Monoclinic Sn3Ge2Si from first principles

The starting structure is that of Ge (Fd-3m), with 1/2 of the Ge replaced by Sn and 1/6 of the Ge replaced by Si in one ordered arrangement.

Method
Structure relaxed by r2SCAN in the program VASP. Relaxed separately: the machine-learned potential PET-MAD-S 1.6.

Computing times, on virtual CPUs of a shared Intel Xeon server
Method | k-points | One run
r2SCAN (VASP) | 10×10×7 | not given
r2SCAN (GPAW) | 10×10×7 | 10 min on 8 CPUs
MS2 (GPAW) | 10×10×7 | 11 min on 8 CPUs
PET-MAD-S 1.6 | n/a | under 1 s on 1 CPU
One run is the wall time to compute the 6-atom cell from scratch, at fixed geometry with those k-points, plus any analysis of its bands, orbitals and charges, which differs between methods.

The density of states is a broadened average over interpolated bands, and can be 20% or more from the value at the Fermi level itself.

Structure
The crystal is monoclinic (Cm). Its primitive cell in extended XYZ format, in Å:
6
Lattice="-7.1165 -2.1454 -0.0012 -7.1165 2.1454 -0.0012 2.5795 0 -5.5242" pbc="T T T"
Si -10.215 0 -3.237
Ge -7.87 0 -3.78
Ge -0.096 0 -4.961
Sn -11.709 0 -5.372
Sn -6.527 0 -1.495
Sn -3.725 0 -1.88

Properties
Formation energy (eV/atom): r2SCAN gives 0.086, PET-MAD-S 1.6 gives 0.086
Volume per atom (Å³): r2SCAN gives 28.12, PET-MAD-S 1.6 gives 28.28
Bulk modulus (GPa): PET-MAD-S 1.6 gives 51
Density of states at E_F (states/eV per atom): r2SCAN gives 0.03

It has no band gap in r2SCAN.

Stability
At 0 K, PET-MAD-S 1.6 finds no imaginary vibration in a supercell of 48 atoms. In r2SCAN it is unstable against its elements.